Relaxed structures: InGaAsSb

Biaxial strain was applied to InGaAsSb in the (001) plane. Positive strain is tensile. Indices refer to the conventional cell of the ordered crystal (Pmm2). On the tetragonal axes of the simpler crystal in which Ga and In aren't told apart, (001) is of the type {001}. The atoms and the rest of the lattice relaxed, so that the only stress is the imposed one.

InGaAsSb (Pmm2), -0.75% biaxial strain in the (001) plane, relaxed in PBEsol (GPAW):
{"group": "Pmm2", "cell": {"a": 4.258, "b": 4.292, "c": 6.162}, "sites": [["As", "1c", 0.5, 0, 0.7657], ["Ga", "1a", 0, 0, 0.9849], ["In", "1d", 0.5, 0.5, 0.5181], ["Sb", "1b", 0, 0.5, 0.2313]]}

InGaAsSb (Pmm2), +0.75% biaxial strain in the (001) plane, relaxed in PBEsol (GPAW):
{"group": "Pmm2", "cell": {"a": 4.322, "b": 4.357, "c": 6.067}, "sites": [["As", "1c", 0.5, 0, 0.7657], ["Ga", "1a", 0, 0, 0.9848], ["In", "1d", 0.5, 0.5, 0.5183], ["Sb", "1b", 0, 0.5, 0.2311]]}

InGaAsSb (Pmm2), +1.5% biaxial strain in the (001) plane, other dimensions held, relaxed in PBEsol (GPAW):
{"group": "Pmm2", "cell": {"a": 4.355, "b": 4.389, "c": 6.114}, "sites": [["As", "1c", 0.5, 0, 0.7655], ["Ga", "1a", 0, 0, 0.9851], ["In", "1d", 0.5, 0.5, 0.5181], ["Sb", "1b", 0, 0.5, 0.2314]]}
